Relaxed structures: WHf2MoS5Se3

In WHf2MoS5Se3, every Mo atom was replaced by Ti, Zr or Re. Each began in the structure of WHf2MoS5Se3, and the atoms and the lattice relaxed within its symmetry.

WHf2MoS5Se3 (Pm), relaxed in r2SCAN+D3(BJ):
{"group": "Pm", "cell": {"a": 5.933, "b": 3.363, "c": 12.583, "beta": 90.97}, "sites": [["Hf", "1b", 0.3188, 0.5, 0.2558], ["Hf", "1b", 0.6599, 0.5, 0.748], ["Mo", "1a", 0.1716, 0, 0.7481], ["S", "1a", 0.158, 0, 0.1281], ["S", "1a", 0.1622, 0, 0.3818], ["S", "1b", 0.3104, 0.5, 0.627], ["S", "1b", 0.3189, 0.5, 0.8696], ["S", "1b", 0.6863, 0.5, 0.3699], ["Se", "1a", 0.8374, 0, 0.6133], ["Se", "1a", 0.8473, 0, 0.8828], ["Se", "1b", 0.6784, 0.5, 0.1222], ["W", "1a", 0.8507, 0, 0.2534]]}

WHf2TiS5Se3 (Pm), relaxed in PBE+D3(BJ):
{"group": "Pm", "cell": {"a": 5.942, "b": 3.399, "c": 12.22, "beta": 91.62}, "sites": [["Hf", "1b", 0.3199, 0.5, 0.2561], ["Hf", "1b", 0.6596, 0.5, 0.7467], ["S", "1a", 0.1531, 0, 0.1253], ["S", "1a", 0.1618, 0, 0.3852], ["S", "1b", 0.3149, 0.5, 0.624], ["S", "1b", 0.3279, 0.5, 0.8732], ["S", "1b", 0.6882, 0.5, 0.3736], ["Se", "1a", 0.8372, 0, 0.6093], ["Se", "1a", 0.8497, 0, 0.8864], ["Se", "1b", 0.6742, 0.5, 0.1175], ["Ti", "1a", 0.1682, 0, 0.7493], ["W", "1a", 0.8453, 0, 0.2535]]}

WHf2ZrS5Se3 (Pm), relaxed in PBE+D3(BJ):
{"group": "Pm", "cell": {"a": 6.041, "b": 3.454, "c": 12.249, "beta": 91.37}, "sites": [["Hf", "1b", 0.3198, 0.5, 0.2562], ["Hf", "1b", 0.6594, 0.5, 0.7458], ["S", "1a", 0.1527, 0, 0.1272], ["S", "1a", 0.1589, 0, 0.3833], ["S", "1b", 0.3279, 0.5, 0.6185], ["S", "1b", 0.3403, 0.5, 0.8791], ["S", "1b", 0.6878, 0.5, 0.3721], ["Se", "1a", 0.8265, 0, 0.6072], ["Se", "1a", 0.8352, 0, 0.8878], ["Se", "1b", 0.6771, 0.5, 0.1192], ["W", "1a", 0.8447, 0, 0.2538], ["Zr", "1a", 0.1697, 0, 0.75]]}

WHf2ReS5Se3 (Pm), relaxed in PBE+D3(BJ):
{"group": "Pm", "cell": {"a": 5.857, "b": 3.321, "c": 12.372, "beta": 91.2}, "sites": [["Hf", "1b", 0.3235, 0.5, 0.2563], ["Hf", "1b", 0.6646, 0.5, 0.7479], ["Re", "1a", 0.1645, 0, 0.748], ["S", "1a", 0.1578, 0, 0.1252], ["S", "1a", 0.1635, 0, 0.3853], ["S", "1b", 0.307, 0.5, 0.626], ["S", "1b", 0.3174, 0.5, 0.8704], ["S", "1b", 0.6886, 0.5, 0.3741], ["Se", "1a", 0.8385, 0, 0.6081], ["Se", "1a", 0.8511, 0, 0.8877], ["Se", "1b", 0.6764, 0.5, 0.1177], ["W", "1a", 0.847, 0, 0.2533]]}
